Relaxed structures: Zn3InAlO6

Biaxial strain was applied to Zn3InAlO6 in the (0001) plane. Positive strain is tensile. Indices refer to the conventional cell of the ordered crystal (R3m). The atoms and the rest of the lattice relaxed, so that the only stress is the imposed one.

Zn3InAlO6 (R3m), -1% biaxial strain in the (0001) plane, relaxed in PBEsol (VASP):
{"group": "R3m", "cell": {"a": 3.221, "c": 41.725}, "sites": [["Al", "3a", 0, 0, 0.8631], ["In", "3a", 0, 0, 0.9983], ["O", "3a", 0, 0, 0.0878], ["O", "3a", 0, 0, 0.1964], ["O", "3a", 0, 0, 0.3047], ["O", "3a", 0, 0, 0.6918], ["O", "3a", 0, 0, 0.8177], ["O", "3a", 0, 0, 0.9085], ["Zn", "3a", 0, 0, 0.135], ["Zn", "3a", 0, 0, 0.2578], ["Zn", "3a", 0, 0, 0.7388]]}

Zn3InAlO6 (R3m), -2% biaxial strain in the (0001) plane, relaxed in PBEsol (VASP):
{"group": "R3m", "cell": {"a": 3.188, "c": 42.078}, "sites": [["Al", "3a", 0, 0, 0.8631], ["In", "3a", 0, 0, 0.9983], ["O", "3a", 0, 0, 0.088], ["O", "3a", 0, 0, 0.1965], ["O", "3a", 0, 0, 0.3046], ["O", "3a", 0, 0, 0.692], ["O", "3a", 0, 0, 0.8179], ["O", "3a", 0, 0, 0.9083], ["Zn", "3a", 0, 0, 0.1348], ["Zn", "3a", 0, 0, 0.258], ["Zn", "3a", 0, 0, 0.7385]]}

Zn3InAlO6 (R3m), -3% biaxial strain in the (0001) plane, relaxed in PBEsol (VASP):
{"group": "R3m", "cell": {"a": 3.156, "c": 42.429}, "sites": [["Al", "3a", 0, 0, 0.1369], ["In", "3a", 0, 0, 0.0018], ["O", "3a", 0, 0, 0.0918], ["O", "3a", 0, 0, 0.1819], ["O", "3a", 0, 0, 0.3079], ["O", "3a", 0, 0, 0.6956], ["O", "3a", 0, 0, 0.8035], ["O", "3a", 0, 0, 0.9118], ["Zn", "3a", 0, 0, 0.2617], ["Zn", "3a", 0, 0, 0.7417], ["Zn", "3a", 0, 0, 0.8655]]}

Zn3InAlO6 (R3m), -3% biaxial strain in the (0001) plane, other dimensions held, relaxed in PBEsol (VASP):
{"group": "R3m", "cell": {"a": 3.156, "c": 41.373}, "sites": [["Al", "3a", 0, 0, 0.1369], ["In", "3a", 0, 0, 0.0017], ["O", "3a", 0, 0, 0.0916], ["O", "3a", 0, 0, 0.1823], ["O", "3a", 0, 0, 0.3078], ["O", "3a", 0, 0, 0.6955], ["O", "3a", 0, 0, 0.8036], ["O", "3a", 0, 0, 0.9121], ["Zn", "3a", 0, 0, 0.2613], ["Zn", "3a", 0, 0, 0.742], ["Zn", "3a", 0, 0, 0.8653]]}
